Relaxed structures: CdZn4SeTe4

Films of CdZn4SeTe4 with (11-20) faces were cut to different thicknesses. Each has the bulk's composition, and bare surfaces. Indices refer to the conventional cell of the ordered crystal (R3m). The in-plane lattice was held at the bulk's, and all atoms relaxed.

CdZn4SeTe4 (R3m), relaxed in HSE06:
{"group": "R3m", "cell": {"a": 4.339, "c": 53.382}, "sites": [["Cd", "3a", 0, 0, 0.0975], ["Se", "3a", 0, 0, 0.6483], ["Te", "3a", 0, 0, 0.0448], ["Te", "3a", 0, 0, 0.2523], ["Te", "3a", 0, 0, 0.4529], ["Te", "3a", 0, 0, 0.8526], ["Zn", "3a", 0, 0, 0.3021], ["Zn", "3a", 0, 0, 0.5026], ["Zn", "3a", 0, 0, 0.6946], ["Zn", "3a", 0, 0, 0.9023]]}

CdZn4SeTe4 (R3m), relaxed in PBEsol:
{"group": "R3m", "cell": {"a": 4.284, "c": 52.74}, "sites": [["Cd", "3a", 0, 0, 0.0973], ["Se", "3a", 0, 0, 0.6482], ["Te", "3a", 0, 0, 0.0446], ["Te", "3a", 0, 0, 0.2524], ["Te", "3a", 0, 0, 0.4532], ["Te", "3a", 0, 0, 0.8527], ["Zn", "3a", 0, 0, 0.3022], ["Zn", "3a", 0, 0, 0.5027], ["Zn", "3a", 0, 0, 0.6945], ["Zn", "3a", 0, 0, 0.9024]]}

CdZn4SeTe4 (R3m), relaxed in r2SCAN:
{"group": "R3m", "cell": {"a": 4.318, "c": 53.188}, "sites": [["Cd", "3a", 0, 0, 0.9027], ["Se", "3a", 0, 0, 0.3518], ["Te", "3a", 0, 0, 0.1473], ["Te", "3a", 0, 0, 0.5468], ["Te", "3a", 0, 0, 0.7476], ["Te", "3a", 0, 0, 0.9555], ["Zn", "3a", 0, 0, 0.0976], ["Zn", "3a", 0, 0, 0.3056], ["Zn", "3a", 0, 0, 0.4972], ["Zn", "3a", 0, 0, 0.6979]]}

The (11-20) surface of CdZn4SeTe4 (R3m), 4.3 Å film, relaxed in HSE06:
20
Lattice="17.968 -0.002 0 -1.0472 7.4426 0 0 0 15.142" pbc="T T F"
Te 5.582 6.928 6.046
Te 2.152 3.71 6.247
Te 9.683 2.56 6.271
Te 12.873 5.538 6.292
Se 17.041 0.899 6.593
Zn 8.877 0.229 7.151
Zn 12.016 3.254 7.218
Cd 4.632 4.577 7.206
Zn 1.295 1.492 7.328
Zn 15.206 6.156 7.276
Zn 0.772 5.213 7.814
Cd 5.156 0.856 7.936
Zn 15.729 2.435 7.866
Zn 11.493 6.975 7.924
Zn 8.354 3.951 7.991
Se 16.517 4.62 8.549
Te 13.397 1.816 8.85
Te 9.159 6.281 8.871
Te 1.628 7.432 8.895
Te 6.106 3.206 9.096

The (11-20) surface of CdZn4SeTe4 (R3m), 4.3 Å film, relaxed in PBEsol:
20
Lattice="17.7542 0.0004 0 -1.0337 7.3476 0 0 0 15.142" pbc="T T F"
Te 5.528 6.833 6.041
Te 2.124 3.665 6.248
Te 9.57 2.527 6.269
Te 12.721 5.467 6.29
Se 16.835 0.893 6.577
Zn 8.772 0.228 7.164
Zn 11.871 3.215 7.231
Cd 4.579 4.518 7.226
Zn 1.275 1.477 7.337
Zn 15.024 6.081 7.284
Zn 0.758 5.151 7.805
Cd 5.096 0.844 7.916
Zn 15.541 2.407 7.858
Zn 11.354 6.888 7.911
Zn 8.255 3.901 7.978
Se 16.318 4.567 8.565
Te 13.238 1.793 8.852
Te 9.053 6.201 8.873
Te 1.607 7.339 8.894
Te 6.045 3.16 9.101

The (11-20) surface of CdZn4SeTe4 (R3m), 4.3 Å film, relaxed in r2SCAN:
20
Lattice="17.8985 0.0005 0 -1.0421 7.4067 0 0 0 15.142" pbc="T T F"
Te 5.578 6.892 6.031
Te 9.645 2.556 6.278
Te 2.143 3.68 6.254
Te 12.823 5.516 6.299
Se 16.975 0.891 6.606
Zn 8.842 0.237 7.152
Zn 11.964 3.247 7.227
Cd 4.619 4.558 7.223
Zn 1.285 1.479 7.34
Zn 15.142 6.128 7.283
Zn 0.764 5.183 7.802
Cd 5.14 0.855 7.919
Zn 15.663 2.425 7.859
Zn 11.443 6.95 7.915
Zn 8.321 3.94 7.99
Se 16.453 4.595 8.536
Te 13.344 1.812 8.843
Te 9.124 6.26 8.864
Te 1.622 7.383 8.888
Te 6.099 3.188 9.111

The (11-20) surface of CdZn4SeTe4 (R3m), 6.4 Å film, relaxed in HSE06:
30
Lattice="17.968 -0.002 0 -1.0472 7.4426 0 0 0 17.284" pbc="T T F"
Te 5.434 7.136 6.092
Te 9.611 2.652 6.306
Te 1.848 3.987 6.298
Te 12.822 5.622 6.33
Se 16.908 0.992 6.566
Cd 4.51 4.613 6.757
Zn 8.897 0.216 6.885
Zn 12.064 3.217 6.929
Zn 1.232 1.568 6.984
Zn 15.258 6.142 7.074
Te 2.654 0.127 8.642
Cd 5.518 0.5 8.642
Te 13.404 1.767 8.642
Zn 16.063 2.072 8.642
Te 6.055 3.268 8.642
Zn 8.727 3.587 8.642
Se 16.447 4.661 8.642
Zn 0.981 4.945 8.642
Te 9.187 6.244 8.642
Zn 11.869 6.565 8.642
Zn 15.258 6.142 10.21
Zn 1.232 1.568 10.3
Zn 8.897 0.216 10.399
Zn 12.064 3.217 10.355
Cd 4.51 4.613 10.527
Se 16.908 0.992 10.718
Te 9.611 2.652 10.978
Te 1.848 3.987 10.986
Te 12.822 5.622 10.954
Te 5.434 7.136 11.192

The (11-20) surface of CdZn4SeTe4 (R3m), 6.4 Å film, relaxed in PBEsol:
30
Lattice="17.7542 0.0004 0 -1.0337 7.3476 0 0 0 17.284" pbc="T T F"
Te 5.376 7.054 6.099
Te 9.492 2.625 6.321
Te 1.813 3.941 6.314
Te 12.662 5.56 6.345
Se 16.701 0.986 6.576
Cd 4.445 4.568 6.814
Zn 8.787 0.221 6.934
Zn 1.212 1.555 7.042
Zn 11.911 3.187 6.982
Zn 15.063 6.073 7.129
Te 2.639 0.106 8.642
Cd 5.475 0.464 8.642
Te 13.258 1.735 8.642
Zn 15.886 2.045 8.642
Te 6.004 3.211 8.642
Zn 8.641 3.529 8.642
Se 16.26 4.585 8.642
Zn 0.978 4.866 8.642
Te 9.093 6.152 8.642
Zn 11.739 6.472 8.642
Zn 1.212 1.555 10.242
Zn 15.063 6.073 10.155
Zn 11.911 3.187 10.302
Zn 8.787 0.221 10.35
Cd 4.445 4.568 10.47
Se 16.701 0.986 10.708
Te 12.662 5.56 10.939
Te 9.492 2.625 10.963
Te 1.813 3.941 10.97
Te 5.376 7.054 11.185

The (11-20) surface of CdZn4SeTe4 (R3m), 6.4 Å film, relaxed in r2SCAN:
30
Lattice="17.8985 0.0005 0 -1.0421 7.4067 0 0 0 17.284" pbc="T T F"
Te 5.43 7.103 6.081
Te 9.58 2.644 6.314
Te 1.825 3.962 6.305
Te 12.773 5.598 6.338
Se 16.842 0.985 6.578
Cd 4.482 4.595 6.778
Zn 8.862 0.226 6.908
Zn 1.217 1.563 7.019
Zn 12.012 3.213 6.959
Zn 15.189 6.12 7.107
Te 2.648 0.118 8.642
Cd 5.52 0.475 8.642
Te 13.358 1.759 8.642
Zn 16.003 2.065 8.642
Te 6.048 3.247 8.642
Zn 8.705 3.571 8.642
Se 16.384 4.632 8.642
Zn 0.974 4.915 8.642
Te 9.158 6.217 8.642
Zn 11.828 6.534 8.642
Zn 15.189 6.12 10.177
Zn 1.217 1.563 10.265
Zn 12.012 3.213 10.325
Zn 8.862 0.226 10.376
Cd 4.482 4.595 10.506
Se 16.842 0.985 10.706
Te 12.773 5.598 10.946
Te 9.58 2.644 10.97
Te 1.825 3.962 10.979
Te 5.43 7.103 11.203

The (11-20) surface of CdZn4SeTe4 (R3m), 8.6 Å film, relaxed in HSE06:
40
Lattice="17.968 -0.002 0 -1.0472 7.4426 0 0 0 19.426" pbc="T T F"
Te 5.458 7.108 5.922
Te 9.632 2.651 6.247
Te 1.842 3.981 6.228
Te 12.851 5.618 6.285
Se 16.875 1.005 6.631
Cd 4.474 4.669 6.812
Zn 8.845 0.252 6.91
Zn 12.042 3.261 7.013
Zn 1.182 1.623 7.091
Zn 15.214 6.173 7.229
Cd 5.392 0.583 8.326
Zn 8.656 3.662 8.474
Zn 0.942 5.017 8.481
Zn 11.778 6.646 8.46
Zn 16.009 2.152 8.61
Te 2.586 0.174 8.716
Te 13.357 1.815 8.729
Te 6.014 3.301 8.668
Se 16.438 4.698 8.736
Te 9.13 6.295 8.668
Se 16.961 0.977 10.69
Te 2.063 3.896 10.71
Te 12.833 5.537 10.697
Te 9.654 2.574 10.758
Zn 15.486 5.873 10.816
Te 5.491 7.022 10.758
Zn 1.465 1.296 10.945
Zn 12.301 2.925 10.966
Zn 8.132 7.383 10.952
Cd 4.868 4.304 11.1
Zn 15.738 2.452 12.197
Zn 0.658 5.345 12.335
Zn 11.518 6.982 12.413
Zn 8.322 3.973 12.516
Cd 4.997 0.948 12.614
Se 16.352 4.726 12.795
Te 13.374 1.896 13.141
Te 2.365 0.26 13.198
Te 9.108 6.373 13.179
Te 5.981 3.386 13.504

The (11-20) surface of CdZn4SeTe4 (R3m), 8.6 Å film, relaxed in PBEsol:
40
Lattice="17.7542 0.0004 0 -1.0337 7.3476 0 0 0 19.426" pbc="T T F"
Te 5.404 7.017 5.93
Te 9.512 2.625 6.276
Te 1.81 3.939 6.259
Te 12.695 5.554 6.313
Se 16.663 1.002 6.659
Cd 4.41 4.628 6.887
Zn 8.731 0.256 6.963
Zn 11.887 3.232 7.071
Zn 1.156 1.617 7.153
Zn 15.021 6.104 7.288
Cd 5.338 0.555 8.324
Zn 8.565 3.608 8.495
Zn 0.94 4.946 8.502
Zn 11.643 6.555 8.479
Zn 15.824 2.126 8.637
Te 2.562 0.166 8.734
Te 13.202 1.788 8.747
Te 5.957 3.247 8.695
Te 9.029 6.209 8.684
Se 16.25 4.631 8.753
Se 16.767 0.958 10.673
Te 9.545 2.536 10.742
Te 2.045 3.84 10.692
Te 12.685 5.462 10.679
Te 5.44 6.921 10.731
Zn 15.307 5.8 10.789
Zn 1.456 1.272 10.924
Zn 12.16 2.882 10.947
Zn 8.048 7.282 10.931
Cd 4.821 4.229 11.103
Zn 15.538 2.43 12.138
Zn 0.639 5.291 12.273
Zn 11.37 6.906 12.355
Cd 4.927 0.955 12.539
Zn 8.214 3.93 12.463
Se 16.146 4.676 12.767
Te 13.212 1.88 13.113
Te 2.327 0.265 13.167
Te 8.995 6.299 13.15
Te 5.921 3.343 13.496

The (11-20) surface of CdZn4SeTe4 (R3m), 8.6 Å film, relaxed in r2SCAN:
40
Lattice="17.8985 0.0005 0 -1.0421 7.4067 0 0 0 19.426" pbc="T T F"
Te 5.457 7.072 5.907
Te 1.817 3.96 6.243
Te 9.598 2.645 6.263
Te 12.803 5.595 6.301
Se 16.805 1.002 6.654
Cd 4.445 4.658 6.841
Zn 8.808 0.26 6.93
Zn 11.989 3.258 7.041
Zn 1.164 1.622 7.124
Zn 15.147 6.151 7.26
Cd 5.383 0.564 8.316
Zn 8.634 3.644 8.488
Zn 0.936 4.986 8.494
Zn 11.738 6.613 8.472
Zn 15.947 2.143 8.627
Te 2.575 0.168 8.718
Te 13.307 1.808 8.73
Te 6.005 3.28 8.674
Se 16.375 4.673 8.739
Te 9.101 6.267 8.667
Se 16.896 0.97 10.687
Te 2.054 3.871 10.708
Te 12.786 5.511 10.696
Te 9.622 2.564 10.759
Zn 15.426 5.847 10.799
Te 5.484 6.984 10.752
Zn 1.457 1.283 10.933
Zn 8.113 7.347 10.938
Zn 12.259 2.91 10.954
Cd 4.862 4.267 11.11
Zn 15.668 2.447 12.166
Zn 0.643 5.325 12.302
Zn 11.468 6.961 12.385
Zn 8.287 3.963 12.496
Cd 4.966 0.955 12.586
Se 16.284 4.705 12.772
Te 13.324 1.891 13.125
Te 2.339 0.257 13.183
Te 9.077 6.348 13.163
Te 5.978 3.369 13.519
